Trigonal N2OI from first principles

The starting structure is that of Bi2TeI (R-3m), with Te replaced by O and Bi replaced by N.

Method
We optimised the atoms and lattice with plane-wave rev-vdW-DF2 in VASP, keeping the symmetry.

Computing times, on virtual CPUs of a shared server
Method | k-points | One run
rev-vdW-DF2 (VASP) | 12×12×12 | 4.3 min on 2 CPUs
One run is the wall time to compute the 8-atom cell from scratch, at fixed geometry with those k-points, plus any analysis of its bands, orbitals and charges, which differs between methods.

A machine-learned potential finds that this structure, once disturbed, distorts and gains at least 1557 meV per atom. The density of states is a broadened average over interpolated bands, and can be 20% or more from the value at the Fermi level itself. The formation energy's elemental references include the I2 molecule.

Structure
The crystal is trigonal (R-3m). Its primitive cell in POSCAR format:
N2OI
1.0
1.5525 2.6891 0
-1.5525 2.6891 0
0 -1.7927 14.888
N O I
4 2 2
Direct
0.4849 0.4849 0.4546
0.5151 0.5151 0.5454
0.6667 0.6667 0
0.3333 0.3333 0
0.1893 0.1893 0.5679
0.8107 0.8107 0.4321
0.9262 0.9262 0.7787
0.0738 0.0738 0.2213

Stability
In rev-vdW-DF2 it is unstable against its elements.

Properties
Property | rev-vdW-DF2
Formation energy (eV/atom) | 1.558
Volume per atom (Å³) | 15.54
Density of states at E_F (states/eV per atom) | 0.47

It has no band gap in rev-vdW-DF2, and the states at the Fermi level are mainly N p and I p.